Relaxed structures: Zr6B2CS3

Films of Zr6B2CS3 with (100) faces were cut to different thicknesses. Each has the bulk's composition, and bare surfaces. Indices refer to the conventional cell of the ordered crystal (C2/m). The in-plane lattice was held at the bulk's, and all atoms relaxed.

Zr6B2CS3 (C2/m), relaxed in PBEsol:
{"group": "C2/m", "cell": {"a": 15.644, "b": 3.47, "c": 7.209, "beta": 106.44}, "sites": [["B", "4i", 0.1658, 0.5, 0.3312], ["C", "2a", 0, 0, 0], ["S", "2c", 0, 0, 0.5], ["S", "4i", 0.1673, 0.5, 0.8335], ["Zr", "4i", 0.0083, 0.5, 0.2224], ["Zr", "4i", 0.1559, 0, 0.1014], ["Zr", "4i", 0.1746, 0, 0.5633]]}

The (100) surface of Zr6B2CS3 (C2/m), 7.5 Å film, relaxed in r2SCAN:
12
Lattice="3.5045 0 0 0 7.3056 0 0 0 18.2394" pbc="T T F"
S 0 0.366 6.342
B 0 4.013 6.677
Zr 1.752 5.587 6.682
Zr 1.752 2.33 6.878
Zr 0 0.67 9.124
C 1.752 2.242 9.12
Zr 0 3.814 9.115
S 1.752 5.895 9.12
Zr 1.752 2.154 11.362
B 0 0.47 11.563
Zr 1.752 6.202 11.557
S 0 4.118 11.897

The (100) surface of Zr6B2CS3 (C2/m), 7.5 Å film, relaxed in PBEsol:
12
Lattice="3.4704 0 0 0 7.2091 0 0 0 18.2394" pbc="T T F"
S 0 0.378 6.356
B 0 3.972 6.702
Zr 1.735 5.566 6.718
Zr 1.735 2.3 6.893
Zr 0 0.642 9.108
C 1.735 2.212 9.12
Zr 0 3.783 9.131
S 1.735 5.817 9.12
Zr 1.735 2.125 11.347
B 0 0.452 11.538
Zr 1.735 6.067 11.522
S 0 4.046 11.883

The (100) surface of Zr6B2CS3 (C2/m), 15.0 Å film, relaxed in r2SCAN:
24
Lattice="3.5045 0 0 0 7.3056 0 0 0 25.7416" pbc="T T F"
S 0 0.338 6.323
B 0 3.997 6.621
Zr 1.752 5.576 6.646
Zr 1.752 2.305 6.826
Zr 0 3.807 9.011
Zr 0 0.663 9.144
C 1.752 2.232 9.079
S 1.752 5.893 9.109
Zr 1.752 2.169 11.398
B 0 0.546 11.585
S 0 4.187 11.637
Zr 1.752 6.224 11.759
Zr 0 0.501 13.983
S 1.752 2.539 14.105
B 1.752 6.18 14.157
Zr 0 4.556 14.344
S 0 0.833 16.632
Zr 1.752 6.062 16.598
Zr 1.752 2.919 16.73
C 0 4.494 16.662
Zr 0 4.42 18.916
Zr 0 1.149 19.095
B 1.752 2.728 19.121
S 1.752 6.387 19.419

The (100) surface of Zr6B2CS3 (C2/m), 15.0 Å film, relaxed in PBEsol:
24
Lattice="3.4704 0 0 0 7.2091 0 0 0 25.7416" pbc="T T F"
S 0 0.371 6.383
B 0 3.98 6.687
Zr 1.735 5.575 6.728
Zr 1.735 2.296 6.88
C 1.735 2.221 9.115
Zr 0 3.79 9.067
Zr 0 0.655 9.163
S 1.735 5.833 9.166
Zr 1.735 2.165 11.414
B 0 0.543 11.594
S 0 4.135 11.663
Zr 1.735 6.126 11.763
Zr 0 0.51 13.979
S 1.735 2.502 14.078
B 1.735 6.093 14.147
Zr 0 4.472 14.328
S 0 0.804 16.576
C 0 4.416 16.627
Zr 1.735 5.981 16.579
Zr 1.735 2.846 16.675
Zr 0 4.341 18.862
Zr 0 1.062 19.014
B 1.735 2.656 19.055
S 1.735 6.266 19.358

The (100) surface of Zr6B2CS3 (C2/m), 22.5 Å film, relaxed in r2SCAN:
36
Lattice="3.5045 0 0 0 7.3056 0 0 0 33.2438" pbc="T T F"
S 0 0.33 6.284
B 0 3.987 6.58
Zr 1.752 5.565 6.599
Zr 1.752 2.297 6.788
C 1.752 2.226 9.042
Zr 0 3.802 8.972
Zr 0 0.658 9.11
S 1.752 5.889 9.06
Zr 1.752 2.157 11.369
B 0 0.537 11.543
S 0 4.175 11.596
Zr 1.752 6.213 11.701
Zr 0 0.486 13.95
S 1.752 2.512 14.082
B 1.752 6.157 14.1
Zr 0 4.53 14.287
Zr 1.752 6.059 16.494
S 0 0.831 16.622
C 0 4.484 16.622
Zr 1.752 2.908 16.75
Zr 0 4.438 18.957
B 1.752 2.811 19.144
S 1.752 6.456 19.162
Zr 0 1.176 19.294
Zr 1.752 2.754 21.543
S 0 4.793 21.647
B 0 1.125 21.701
Zr 1.752 6.811 21.875
Zr 0 1.004 24.134
S 1.752 3.078 24.184
C 1.752 6.742 24.202
Zr 0 5.166 24.271
Zr 1.752 6.671 26.455
Zr 1.752 3.402 26.645
B 0 4.981 26.663
S 0 1.332 26.959

The (100) surface of Zr6B2CS3 (C2/m), 22.5 Å film, relaxed in PBEsol:
36
Lattice="3.4704 0 0 0 7.2091 0 0 0 33.2438" pbc="T T F"
S 0 0.363 6.384
B 0 3.97 6.686
Zr 1.735 5.563 6.72
Zr 1.735 2.289 6.882
C 1.735 2.218 9.118
Zr 0 3.786 9.067
Zr 0 0.653 9.168
S 1.735 5.83 9.155
Zr 1.735 2.159 11.424
B 0 0.542 11.594
S 0 4.129 11.662
Zr 1.735 6.124 11.745
Zr 0 0.502 13.986
S 1.735 2.483 14.101
B 1.735 6.083 14.128
Zr 0 4.457 14.312
Zr 1.735 5.991 16.512
S 0 0.82 16.622
C 0 4.424 16.622
Zr 1.735 2.858 16.732
Zr 0 4.392 18.932
B 1.735 2.766 19.116
S 1.735 6.366 19.143
Zr 0 1.138 19.258
Zr 1.735 2.725 21.499
S 0 4.72 21.582
B 0 1.098 21.65
Zr 1.735 6.69 21.82
Zr 0 0.987 24.076
S 1.735 3.019 24.089
C 1.735 6.631 24.126
Zr 0 5.063 24.177
Zr 1.735 6.56 26.361
Zr 1.735 3.286 26.524
B 0 4.878 26.558
S 0 1.277 26.86
